Relaxed structures: C20H28Br2O4

Hydrostatic pressure was applied to C20H28Br2O4. The atoms and the lattice relaxed at each pressure.

C20H28Br2O4 (P21/c), relaxed in HSE06+D3 (VASP):
{"group": "P2_1/c", "cell": {"a": 7.065, "b": 14.043, "c": 11.126, "beta": 110.32}, "sites": [["Br", "4e", 0.4656, 0.5239, 0.691], ["C", "4e", 0.0517, 0.0285, 0.1288], ["C", "4e", 0.0719, 0.6547, 0.1381], ["C", "4e", 0.1043, 0.058, 0.2668], ["C", "4e", 0.1333, 0.6398, 0.022], ["C", "4e", 0.1439, 0.5391, 0.4567], ["C", "4e", 0.1485, 0.1893, 0.3924], ["C", "4e", 0.1752, 0.2043, 0.8893], ["C", "4e", 0.1942, 0.5109, 0.5831], ["C", "4e", 0.2269, 0.7168, 0.2356], ["C", "4e", 0.2936, 0.1486, 0.5172], ["H", "4e", 0.0378, 0.5877, 0.956], ["H", "4e", 0.0905, 0.1743, 0.7958], ["H", "4e", 0.1242, 0.7072, 0.9715], ["H", "4e", 0.1256, 0.1704, 0.9614], ["H", "4e", 0.1846, 0.7299, 0.3194], ["H", "4e", 0.21, 0.0056, 0.328], ["H", "4e", 0.244, 0.7147, 0.6943], ["H", "4e", 0.2578, 0.5675, 0.4223], ["H", "4e", 0.2722, 0.1827, 0.5996], ["H", "4e", 0.2751, 0.0721, 0.5251], ["H", "4e", 0.2895, 0.6152, 0.0527], ["H", "4e", 0.3342, 0.187, 0.9114], ["H", "4e", 0.3732, 0.6813, 0.2665], ["H", "4e", 0.4482, 0.1623, 0.5225], ["O", "4e", 0.0664, 0.5626, 0.1953], ["O", "4e", 0.1912, 0.1492, 0.2853]]}

C20H28Br2O4 (P21/c), relaxed in rVV10 (our DFT code):
{"group": "P2_1/c", "cell": {"a": 6.99, "b": 13.873, "c": 11.186, "beta": 110.66}, "sites": [["Br", "4e", 0.479, 0.523, 0.6932], ["C", "4e", 0.0531, 0.028, 0.1297], ["C", "4e", 0.0742, 0.6557, 0.136], ["C", "4e", 0.1075, 0.0566, 0.2685], ["C", "4e", 0.1387, 0.6404, 0.0206], ["C", "4e", 0.1467, 0.5397, 0.4565], ["C", "4e", 0.1512, 0.1908, 0.3966], ["C", "4e", 0.1786, 0.2007, 0.8938], ["C", "4e", 0.1977, 0.5118, 0.5836], ["C", "4e", 0.2316, 0.7187, 0.2356], ["C", "4e", 0.2986, 0.1488, 0.5219], ["H", "4e", 0.0423, 0.587, 0.954], ["H", "4e", 0.0933, 0.1701, 0.7997], ["H", "4e", 0.1266, 0.1664, 0.9654], ["H", "4e", 0.1288, 0.7092, 0.9698], ["H", "4e", 0.1871, 0.7312, 0.3191], ["H", "4e", 0.2157, 0.0031, 0.3299], ["H", "4e", 0.2488, 0.7111, 0.6952], ["H", "4e", 0.2627, 0.568, 0.422], ["H", "4e", 0.2754, 0.1828, 0.6045], ["H", "4e", 0.2798, 0.0707, 0.5287], ["H", "4e", 0.2984, 0.616, 0.0528], ["H", "4e", 0.3409, 0.183, 0.9174], ["H", "4e", 0.381, 0.6827, 0.2672], ["H", "4e", 0.4565, 0.1633, 0.5288], ["O", "4e", 0.0678, 0.5602, 0.1931], ["O", "4e", 0.1967, 0.1503, 0.2882]]}

C20H28Br2O4 (P21/c), relaxed in optB88-vdW (CP2K):
{"group": "P2_1/c", "cell": {"a": 7.025, "b": 13.927, "c": 11.217, "beta": 110.66}, "sites": [["Br", "4e", 0.4776, 0.5235, 0.6928], ["C", "4e", 0.0528, 0.0276, 0.1295], ["C", "4e", 0.0743, 0.655, 0.1365], ["C", "4e", 0.1072, 0.0562, 0.2678], ["C", "4e", 0.1371, 0.6398, 0.0207], ["C", "4e", 0.1462, 0.5396, 0.4564], ["C", "4e", 0.1489, 0.1904, 0.3953], ["C", "4e", 0.1753, 0.2013, 0.8928], ["C", "4e", 0.1965, 0.512, 0.5832], ["C", "4e", 0.232, 0.7172, 0.2359], ["C", "4e", 0.2971, 0.1486, 0.52], ["H", "4e", 0.0403, 0.5867, 0.9545], ["H", "4e", 0.0898, 0.1707, 0.7988], ["H", "4e", 0.1236, 0.1676, 0.9648], ["H", "4e", 0.1265, 0.7087, 0.9704], ["H", "4e", 0.1886, 0.729, 0.3197], ["H", "4e", 0.2164, 0.0036, 0.3295], ["H", "4e", 0.248, 0.7124, 0.6956], ["H", "4e", 0.2614, 0.5678, 0.4217], ["H", "4e", 0.2755, 0.1832, 0.6026], ["H", "4e", 0.2778, 0.0708, 0.5271], ["H", "4e", 0.2963, 0.6155, 0.0524], ["H", "4e", 0.3372, 0.1837, 0.9164], ["H", "4e", 0.3811, 0.6814, 0.2661], ["H", "4e", 0.4539, 0.1629, 0.5254], ["O", "4e", 0.0679, 0.5591, 0.1934], ["O", "4e", 0.1941, 0.1505, 0.2862]]}

C20H28Br2O4 (P21/c), at 2 GPa, relaxed in HSE06+D3 (VASP):
{"group": "P2_1/c", "cell": {"a": 6.688, "b": 13.114, "c": 11.107, "beta": 110.71}, "sites": [["Br", "4e", 0.4881, 0.5253, 0.6933], ["C", "4e", 0.0537, 0.027, 0.1302], ["C", "4e", 0.0766, 0.6594, 0.1427], ["C", "4e", 0.1108, 0.0507, 0.2708], ["C", "4e", 0.1514, 0.5423, 0.4565], ["C", "4e", 0.1624, 0.1877, 0.403], ["C", "4e", 0.1709, 0.6521, 0.0382], ["C", "4e", 0.2032, 0.5147, 0.584], ["C", "4e", 0.2103, 0.2004, 0.9081], ["C", "4e", 0.2152, 0.7282, 0.2493], ["C", "4e", 0.2908, 0.1383, 0.5302], ["H", "4e", 0.0818, 0.6, 0.9618], ["H", "4e", 0.1393, 0.1642, 0.8145], ["H", "4e", 0.1472, 0.738, 0.3241], ["H", "4e", 0.15, 0.1636, 0.9763], ["H", "4e", 0.1704, 0.7277, 0.9975], ["H", "4e", 0.2114, 0.5114, 0.8273], ["H", "4e", 0.2319, 0.6968, 0.7117], ["H", "4e", 0.2513, 0.0581, 0.5336], ["H", "4e", 0.2628, 0.1773, 0.6095], ["H", "4e", 0.2726, 0.5718, 0.4227], ["H", "4e", 0.3368, 0.6271, 0.0794], ["H", "4e", 0.3748, 0.6956, 0.2912], ["H", "4e", 0.3824, 0.1883, 0.9412], ["H", "4e", 0.4604, 0.1446, 0.5458], ["O", "4e", 0.0702, 0.5583, 0.1929], ["O", "4e", 0.2194, 0.1441, 0.3007]]}

C20H28Br2O4 (P21/c), at 2 GPa, relaxed in rVV10 (our DFT code):
{"group": "P2_1/c", "cell": {"a": 6.676, "b": 13.144, "c": 11.12, "beta": 110.88}, "sites": [["Br", "4e", 0.4972, 0.524, 0.6948], ["C", "4e", 0.0557, 0.0277, 0.1309], ["C", "4e", 0.0774, 0.6589, 0.1371], ["C", "4e", 0.115, 0.0517, 0.2722], ["C", "4e", 0.1515, 0.5446, 0.4564], ["C", "4e", 0.1625, 0.1905, 0.406], ["C", "4e", 0.165, 0.6481, 0.029], ["C", "4e", 0.2042, 0.1966, 0.9097], ["C", "4e", 0.2047, 0.5159, 0.5844], ["C", "4e", 0.2261, 0.7268, 0.243], ["C", "4e", 0.2993, 0.1416, 0.5332], ["H", "4e", 0.0712, 0.5945, 0.9547], ["H", "4e", 0.1283, 0.1611, 0.8151], ["H", "4e", 0.1433, 0.1609, 0.9788], ["H", "4e", 0.1624, 0.7231, 0.985], ["H", "4e", 0.164, 0.7378, 0.3208], ["H", "4e", 0.2216, 0.5088, 0.83], ["H", "4e", 0.2435, 0.6983, 0.7043], ["H", "4e", 0.2666, 0.0601, 0.5361], ["H", "4e", 0.2695, 0.1784, 0.6139], ["H", "4e", 0.2726, 0.5755, 0.4226], ["H", "4e", 0.3327, 0.6227, 0.0687], ["H", "4e", 0.3771, 0.1821, 0.9416], ["H", "4e", 0.3861, 0.6923, 0.282], ["H", "4e", 0.4695, 0.1517, 0.5482], ["O", "4e", 0.0682, 0.5564, 0.1893], ["O", "4e", 0.2193, 0.1481, 0.3002]]}

C20H28Br2O4 (P21/c), at 2 GPa, relaxed in r2SCAN+D3(BJ) (our DFT code):
{"group": "P2_1/c", "cell": {"a": 6.696, "b": 12.996, "c": 11.13, "beta": 110.96}, "sites": [["Br", "4e", 0.4909, 0.5246, 0.6939], ["C", "4e", 0.0544, 0.0266, 0.1305], ["C", "4e", 0.0766, 0.6594, 0.1429], ["C", "4e", 0.1124, 0.0497, 0.2714], ["C", "4e", 0.1514, 0.5427, 0.4563], ["C", "4e", 0.1628, 0.188, 0.4041], ["C", "4e", 0.1723, 0.6526, 0.0393], ["C", "4e", 0.2033, 0.5153, 0.584], ["C", "4e", 0.2098, 0.1989, 0.9102], ["C", "4e", 0.2139, 0.7285, 0.2508], ["C", "4e", 0.2909, 0.1372, 0.531], ["H", "4e", 0.0831, 0.6007, 0.962], ["H", "4e", 0.1416, 0.1624, 0.8164], ["H", "4e", 0.1445, 0.7369, 0.3247], ["H", "4e", 0.1451, 0.1627, 0.9765], ["H", "4e", 0.1724, 0.7294, 0], ["H", "4e", 0.214, 0.5129, 0.8278], ["H", "4e", 0.2292, 0.6954, 0.7139], ["H", "4e", 0.2508, 0.0563, 0.5332], ["H", "4e", 0.2623, 0.176, 0.6102], ["H", "4e", 0.2723, 0.5721, 0.4223], ["H", "4e", 0.338, 0.6271, 0.0812], ["H", "4e", 0.374, 0.696, 0.2929], ["H", "4e", 0.3819, 0.1862, 0.9461], ["H", "4e", 0.4608, 0.1438, 0.5474], ["O", "4e", 0.0691, 0.5565, 0.1922], ["O", "4e", 0.2207, 0.1445, 0.3014]]}

C20H28Br2O4 (P21/c), at 2 GPa, relaxed in optB88-vdW (CP2K):
{"group": "P2_1/c", "cell": {"a": 6.7, "b": 13.062, "c": 11.204, "beta": 110.87}, "sites": [["Br", "4e", 0.4958, 0.5242, 0.6936], ["C", "4e", 0.0549, 0.0265, 0.1306], ["C", "4e", 0.0772, 0.6601, 0.142], ["C", "4e", 0.1142, 0.0484, 0.2717], ["C", "4e", 0.1515, 0.5435, 0.4561], ["C", "4e", 0.1634, 0.188, 0.4063], ["C", "4e", 0.1768, 0.6538, 0.0397], ["C", "4e", 0.2035, 0.5161, 0.5836], ["C", "4e", 0.2127, 0.1989, 0.9124], ["C", "4e", 0.2133, 0.7288, 0.2512], ["C", "4e", 0.2906, 0.1369, 0.5331], ["H", "4e", 0.0881, 0.602, 0.9616], ["H", "4e", 0.1401, 0.7371, 0.3239], ["H", "4e", 0.1435, 0.1619, 0.8187], ["H", "4e", 0.1499, 0.1624, 0.98], ["H", "4e", 0.1779, 0.7312, 0.0011], ["H", "4e", 0.216, 0.5144, 0.8277], ["H", "4e", 0.2301, 0.6948, 0.7147], ["H", "4e", 0.2471, 0.0561, 0.5354], ["H", "4e", 0.2628, 0.177, 0.6124], ["H", "4e", 0.2731, 0.5734, 0.4223], ["H", "4e", 0.3438, 0.6283, 0.0828], ["H", "4e", 0.3745, 0.696, 0.2946], ["H", "4e", 0.3865, 0.1872, 0.9474], ["H", "4e", 0.4621, 0.1421, 0.5493], ["O", "4e", 0.0698, 0.5549, 0.1907], ["O", "4e", 0.2253, 0.1442, 0.3029]]}

C20H28Br2O4 (P21/c), at 4 GPa, relaxed in HSE06+D3 (VASP):
{"group": "P2_1/c", "cell": {"a": 6.497, "b": 12.733, "c": 10.96, "beta": 110.18}, "sites": [["Br", "4e", 0.4958, 0.5252, 0.6949], ["C", "4e", 0.0534, 0.0272, 0.1313], ["C", "4e", 0.0819, 0.6618, 0.1413], ["C", "4e", 0.1124, 0.0485, 0.2738], ["C", "4e", 0.1549, 0.5455, 0.4559], ["C", "4e", 0.1637, 0.1887, 0.4086], ["C", "4e", 0.1894, 0.6575, 0.04], ["C", "4e", 0.2061, 0.5171, 0.5844], ["C", "4e", 0.214, 0.732, 0.2518], ["C", "4e", 0.2173, 0.197, 0.9156], ["C", "4e", 0.2857, 0.1368, 0.5371], ["H", "4e", 0.1002, 0.6076, 0.9584], ["H", "4e", 0.1356, 0.7399, 0.3241], ["H", "4e", 0.1505, 0.1591, 0.8214], ["H", "4e", 0.1522, 0.1594, 0.9835], ["H", "4e", 0.1976, 0.7369, 0.0052], ["H", "4e", 0.2124, 0.517, 0.8283], ["H", "4e", 0.2314, 0.6901, 0.7158], ["H", "4e", 0.2378, 0.0553, 0.5398], ["H", "4e", 0.2557, 0.1787, 0.6162], ["H", "4e", 0.2795, 0.5769, 0.4222], ["H", "4e", 0.3571, 0.6291, 0.0837], ["H", "4e", 0.3782, 0.6999, 0.2969], ["H", "4e", 0.3942, 0.1861, 0.9512], ["H", "4e", 0.4609, 0.14, 0.5548], ["O", "4e", 0.073, 0.5566, 0.1885], ["O", "4e", 0.2281, 0.1434, 0.307]]}

C20H28Br2O4 (P21/c), at 4 GPa, relaxed in rVV10 (our DFT code):
{"group": "P2_1/c", "cell": {"a": 6.498, "b": 12.709, "c": 11.048, "beta": 110.43}, "sites": [["Br", "4e", 0.4962, 0.0236, 0.805], ["C", "4e", 0.055, 0.0273, 0.1315], ["C", "4e", 0.0802, 0.6619, 0.1384], ["C", "4e", 0.1164, 0.048, 0.2741], ["C", "4e", 0.1546, 0.5478, 0.456], ["C", "4e", 0.1676, 0.1895, 0.4115], ["C", "4e", 0.1869, 0.6562, 0.0366], ["C", "4e", 0.2069, 0.5187, 0.5844], ["C", "4e", 0.2159, 0.7327, 0.2489], ["C", "4e", 0.2214, 0.1953, 0.9194], ["C", "4e", 0.2931, 0.136, 0.539], ["H", "4e", 0.0968, 0.6045, 0.9562], ["H", "4e", 0.1375, 0.7416, 0.3211], ["H", "4e", 0.1509, 0.1563, 0.8258], ["H", "4e", 0.159, 0.1585, 0.9892], ["H", "4e", 0.1922, 0.7359, 0.9996], ["H", "4e", 0.2194, 0.5177, 0.8287], ["H", "4e", 0.2343, 0.6891, 0.7123], ["H", "4e", 0.2482, 0.0531, 0.5398], ["H", "4e", 0.2606, 0.176, 0.6186], ["H", "4e", 0.2793, 0.5805, 0.4227], ["H", "4e", 0.3571, 0.6288, 0.0807], ["H", "4e", 0.3811, 0.6997, 0.2942], ["H", "4e", 0.3999, 0.1844, 0.9535], ["H", "4e", 0.4698, 0.1414, 0.5578], ["O", "4e", 0.0708, 0.5545, 0.1864], ["O", "4e", 0.2324, 0.1451, 0.3075]]}

C20H28Br2O4 (P21/c), at 4 GPa, relaxed in r2SCAN+D3(BJ) (our DFT code):
{"group": "P2_1/c", "cell": {"a": 6.504, "b": 12.638, "c": 10.984, "beta": 110.3}, "sites": [["Br", "4e", 0.4978, 0.5252, 0.6948], ["C", "4e", 0.0538, 0.0267, 0.1315], ["C", "4e", 0.0819, 0.6616, 0.1416], ["C", "4e", 0.1136, 0.0476, 0.2741], ["C", "4e", 0.1547, 0.546, 0.4555], ["C", "4e", 0.1639, 0.1887, 0.4093], ["C", "4e", 0.1912, 0.6578, 0.0413], ["C", "4e", 0.2058, 0.5179, 0.5842], ["C", "4e", 0.2122, 0.7322, 0.2531], ["C", "4e", 0.2169, 0.1961, 0.9175], ["C", "4e", 0.2858, 0.1353, 0.5371], ["H", "4e", 0.1018, 0.6085, 0.9588], ["H", "4e", 0.1322, 0.7387, 0.3245], ["H", "4e", 0.1484, 0.1593, 0.9841], ["H", "4e", 0.1522, 0.1576, 0.8236], ["H", "4e", 0.2013, 0.7381, 0.0081], ["H", "4e", 0.2148, 0.5183, 0.8285], ["H", "4e", 0.2275, 0.6889, 0.7177], ["H", "4e", 0.2376, 0.0532, 0.5387], ["H", "4e", 0.2555, 0.1768, 0.6163], ["H", "4e", 0.279, 0.5774, 0.4216], ["H", "4e", 0.3582, 0.6286, 0.0856], ["H", "4e", 0.377, 0.7006, 0.2984], ["H", "4e", 0.3936, 0.1848, 0.9553], ["H", "4e", 0.461, 0.1389, 0.5553], ["O", "4e", 0.072, 0.5548, 0.1879], ["O", "4e", 0.2289, 0.1437, 0.3071]]}

C20H28Br2O4 (P21/c), at 4 GPa, relaxed in optB88-vdW (CP2K):
{"group": "P2_1/c", "cell": {"a": 6.52, "b": 12.731, "c": 11.067, "beta": 110.33}, "sites": [["Br", "4e", 0.4976, 0.0237, 0.805], ["C", "4e", 0.054, 0.0268, 0.1313], ["C", "4e", 0.0829, 0.6629, 0.1408], ["C", "4e", 0.1145, 0.0477, 0.2735], ["C", "4e", 0.1549, 0.547, 0.4559], ["C", "4e", 0.1637, 0.1895, 0.4102], ["C", "4e", 0.193, 0.6584, 0.0406], ["C", "4e", 0.2058, 0.5186, 0.5842], ["C", "4e", 0.2143, 0.7331, 0.2525], ["C", "4e", 0.2187, 0.1955, 0.9191], ["C", "4e", 0.2866, 0.1353, 0.5373], ["H", "4e", 0.1032, 0.6085, 0.9585], ["H", "4e", 0.1326, 0.7401, 0.3233], ["H", "4e", 0.1512, 0.1563, 0.8255], ["H", "4e", 0.154, 0.1589, 0.988], ["H", "4e", 0.2021, 0.7388, 0.0067], ["H", "4e", 0.2175, 0.5174, 0.8288], ["H", "4e", 0.231, 0.6881, 0.7167], ["H", "4e", 0.2363, 0.0533, 0.5383], ["H", "4e", 0.2576, 0.177, 0.6171], ["H", "4e", 0.2797, 0.5791, 0.4225], ["H", "4e", 0.3615, 0.6296, 0.0855], ["H", "4e", 0.3799, 0.701, 0.2982], ["H", "4e", 0.397, 0.1852, 0.9549], ["H", "4e", 0.463, 0.1381, 0.5549], ["O", "4e", 0.0737, 0.5544, 0.1875], ["O", "4e", 0.2297, 0.1454, 0.306]]}
